Relaxed structures: Ti5CoSb2

Biaxial strain was applied to Ti5CoSb2 in the (100) plane. Positive strain is tensile. Indices refer to the conventional cell of the ordered crystal (I4/mcm). The atoms and the rest of the lattice relaxed, so that the only stress is the imposed one.

Ti5CoSb2 (I4/mcm), relaxed in PBE:
{"group": "I4/mcm", "cell": {"a": 10.483, "c": 5.067}, "sites": [["Co", "4a", 0, 0, 0.25], ["Sb", "8h", 0.1641, 0.3359, 0], ["Ti", "4b", 0, 0.5, 0.25], ["Ti", "16k", 0.0705, 0.201, 0.5]]}

Ti5CoSb2 (I4/mcm), -3% biaxial strain in the (100) plane, relaxed in PBE:
{"group": "Ibam", "cell": {"a": 10.169, "b": 10.762, "c": 4.915}, "sites": [["Co", "4a", 0, 0, 0.25], ["Sb", "8j", 0.1617, 0.334, 0], ["Ti", "4b", 0, 0.5, 0.25], ["Ti", "8j", 0.0714, 0.1974, 0.5], ["Ti", "8j", 0.2051, 0.0715, 0]]}

Ti5CoSb2 (I4/mcm), -1.5% biaxial strain in the (100) plane, relaxed in PBE:
{"group": "Ibam", "cell": {"a": 10.326, "b": 10.614, "c": 4.991}, "sites": [["Co", "4a", 0, 0, 0.25], ["Sb", "8j", 0.163, 0.335, 0], ["Ti", "4b", 0, 0.5, 0.25], ["Ti", "8j", 0.071, 0.1994, 0.5], ["Ti", "8j", 0.2031, 0.0709, 0]]}

Ti5CoSb2 (I4/mcm), +1.5% biaxial strain in the (100) plane, relaxed in PBE:
{"group": "Ibam", "cell": {"a": 10.371, "b": 10.64, "c": 5.143}, "sites": [["Co", "4a", 0, 0, 0.25], ["Sb", "8j", 0.163, 0.3348, 0.5], ["Ti", "4b", 0, 0.5, 0.25], ["Ti", "8j", 0.0701, 0.1984, 0], ["Ti", "8j", 0.2029, 0.0698, 0.5]]}

Ti5CoSb2 (I4/mcm), +3% biaxial strain in the (100) plane, relaxed in PBE:
{"group": "Ibam", "cell": {"a": 10.263, "b": 10.798, "c": 5.219}, "sites": [["Co", "4a", 0, 0, 0.25], ["Sb", "8j", 0.1618, 0.3338, 0.5], ["Ti", "4b", 0, 0.5, 0.25], ["Ti", "8j", 0.0695, 0.1955, 0], ["Ti", "8j", 0.2049, 0.069, 0.5]]}

Ti5CoSb2 (I4/mcm), +3% biaxial strain in the (100) plane, other dimensions held, relaxed in PBE:
{"group": "Ibam", "cell": {"a": 10.483, "b": 10.798, "c": 5.219}, "sites": [["Co", "4a", 0, 0, 0.25], ["Sb", "8j", 0.1625, 0.335, 0.5], ["Ti", "4b", 0, 0.5, 0.25], ["Ti", "8j", 0.0694, 0.1962, 0], ["Ti", "8j", 0.2014, 0.0692, 0.5]]}
